Relaxed structures: Na2CO3

Biaxial strain was applied to Na2CO3 in the (100) plane. Positive strain is tensile. The atoms and the rest of the lattice relaxed, so that the only stress is the imposed one.

Na2CO3 (C2/m), relaxed in revPBE+D3(BJ) (SIESTA):
{"group": "C2/m", "cell": {"a": 8.834, "b": 5.315, "c": 6.023, "beta": 103.73}, "sites": [["C", "4i", 0.1632, 0.5, 0.2491], ["Na", "2a", 0, 0, 0], ["Na", "2c", 0, 0, 0.5], ["Na", "4i", 0.1673, 0.5, 0.7386], ["O", "4i", 0.2136, 0, 0.8347], ["O", "8j", 0.1013, 0.288, 0.2929]]}

Na2CO3 (C2/m), +1.2% biaxial strain in the (100) plane, relaxed in PBE (VASP):
{"group": "C2/m", "cell": {"a": 8.891, "b": 5.404, "c": 6.217, "beta": 102.18}, "sites": [["C", "4i", 0.1622, 0.5, 0.2477], ["Na", "2a", 0, 0, 0], ["Na", "2c", 0, 0, 0.5], ["Na", "4i", 0.1696, 0.5, 0.7481], ["O", "4i", 0.2123, 0, 0.8283], ["O", "8j", 0.099, 0.2915, 0.2862]]}

Na2CO3 (C2/m), +1.2% biaxial strain in the (100) plane, relaxed in revPBE+D3(BJ) (SIESTA):
{"group": "C2/m", "cell": {"a": 8.77, "b": 5.38, "c": 6.094, "beta": 103.82}, "sites": [["C", "4i", 0.1623, 0.5, 0.2484], ["Na", "2a", 0, 0, 0], ["Na", "2c", 0, 0, 0.5], ["Na", "4i", 0.1672, 0.5, 0.738], ["O", "4i", 0.2145, 0, 0.8361], ["O", "8j", 0.1003, 0.29, 0.2925]]}

Na2CO3 (C2/m), +2.4% biaxial strain in the (100) plane, relaxed in PBE (VASP):
{"group": "C2/m", "cell": {"a": 8.828, "b": 5.468, "c": 6.291, "beta": 102.16}, "sites": [["C", "4i", 0.1614, 0.5, 0.2467], ["Na", "2a", 0, 0, 0], ["Na", "2c", 0, 0, 0.5], ["Na", "4i", 0.169, 0.5, 0.7492], ["O", "4i", 0.2127, 0, 0.8295], ["O", "8j", 0.0979, 0.2936, 0.2852]]}

Na2CO3 (C2/m), +2.4% biaxial strain in the (100) plane, relaxed in revPBE+D3(BJ) (SIESTA):
{"group": "C2/m", "cell": {"a": 8.71, "b": 5.443, "c": 6.166, "beta": 103.86}, "sites": [["C", "4i", 0.1614, 0.5, 0.2475], ["Na", "2a", 0, 0, 0], ["Na", "2c", 0, 0, 0.5], ["Na", "4i", 0.1673, 0.5, 0.7386], ["O", "4i", 0.2152, 0, 0.8375], ["O", "8j", 0.0993, 0.2921, 0.2918]]}

Na2CO3 (C2/m), +3.6% biaxial strain in the (100) plane, relaxed in PBE (VASP):
{"group": "C2/m", "cell": {"a": 8.773, "b": 5.532, "c": 6.365, "beta": 102.12}, "sites": [["C", "4i", 0.1609, 0.5, 0.2457], ["Na", "2a", 0, 0, 0], ["Na", "2c", 0, 0, 0.5], ["Na", "4i", 0.1684, 0.5, 0.7508], ["O", "4i", 0.2128, 0, 0.8305], ["O", "8j", 0.0971, 0.2957, 0.2841]]}

Na2CO3 (C2/m), +3.6% biaxial strain in the (100) plane, relaxed in revPBE+D3(BJ) (SIESTA):
{"group": "C2/m", "cell": {"a": 8.651, "b": 5.507, "c": 6.238, "beta": 103.88}, "sites": [["C", "4i", 0.1609, 0.5, 0.2469], ["Na", "2a", 0, 0, 0], ["Na", "2c", 0, 0, 0.5], ["Na", "4i", 0.1671, 0.5, 0.7385], ["O", "4i", 0.2156, 0, 0.8387], ["O", "8j", 0.0988, 0.2941, 0.2915]]}

Na2CO3 (C2/m), +3.6% biaxial strain in the (100) plane, other dimensions held, relaxed in PBE (VASP):
{"group": "C2/m", "cell": {"a": 8.973, "b": 5.532, "c": 6.365, "beta": 102.58}, "sites": [["C", "4i", 0.1602, 0.5, 0.2456], ["Na", "2a", 0, 0, 0], ["Na", "2c", 0, 0, 0.5], ["Na", "4i", 0.1682, 0.5, 0.755], ["O", "4i", 0.214, 0, 0.8251], ["O", "8j", 0.0967, 0.2957, 0.281]]}

Na2CO3 (C2/m), +3.6% biaxial strain in the (100) plane, other dimensions held, relaxed in revPBE+D3(BJ) (SIESTA):
{"group": "C2/m", "cell": {"a": 8.851, "b": 5.507, "c": 6.239, "beta": 104.16}, "sites": [["C", "4i", 0.161, 0.5, 0.2476], ["Na", "2a", 0, 0, 0], ["Na", "2c", 0, 0, 0.5], ["Na", "4i", 0.1667, 0.5, 0.7413], ["O", "4i", 0.2158, 0, 0.8329], ["O", "8j", 0.099, 0.294, 0.2893]]}
